Monoclinic Cu2ZnPbSe3Te from first principles

Cu2ZnPbSe3Te was built from Cu2ZnSnSe3Te (Cm) by replacing Sn by Pb.

PBEsol: plane-wave DFT (VASP), gave the structure
SevenNet-l3i5: machine-learned potential, relaxed for itself
MVS: meta-GGA DFT (VASP), at the PBEsol geometry

Computing times, on virtual CPUs of a shared Intel Xeon server
Method | k-points | One run
PBEsol (VASP) | 8×8×7 | 3.5 min on 4 CPUs
r2SCAN (VASP) | 8×8×7 | 11 min on 8 CPUs
MVS (VASP) | 8×8×7 | 12 min on 8 CPUs
HSE06 (VASP) | 4×4×4 | 18 min on 16 CPUs
SevenNet-l3i5 | n/a | under 1 s on 1 CPU
One run is the wall time to compute the 8-atom cell from scratch, at fixed geometry with those k-points, plus any analysis of its bands, orbitals and charges, which differs between methods.

MVS is the meta-GGA “made very simple”, a forerunner of SCAN. The density of states is a broadened average over interpolated bands, and can be 20% or more from the value at the Fermi level itself.

data_Cu2ZnPbSe3Te
_symmetry_space_group_name_H-M 'Cm'
_symmetry_Int_Tables_number 8
_cell_length_a 8.277
_cell_length_b 8.271
_cell_length_c 7.095
_cell_angle_alpha 90
_cell_angle_beta 125.51
_cell_angle_gamma 90
loop_
_atom_site_label
_atom_site_fract_x
_atom_site_fract_y
_atom_site_fract_z
Cu1 0.4997 0.2627 0.0004
Zn1 0.9776 0 0.4759
Se1 0.9096 0 0.7701
Se2 0.3515 0.27 0.2078
Pb1 0.5038 0 0.4847
Te1 0.3649 0 0.7752

Method | Formation energy (eV/atom) | Volume per atom (Å³) | Bulk modulus (GPa) | Density of states at E_F (states/eV per atom)
PBEsol | −0.244 | 24.71 | n/a | 0.32
SevenNet-l3i5 | −0.294 | 26.06 | 48 | n/a
MVS | n/a | n/a | n/a | 0.19

It has no band gap in PBEsol, and the states at the Fermi level are mainly Cu d and Se p.

At 0 K, SevenNet-l3i5 finds no imaginary vibration in a supercell of 64 atoms.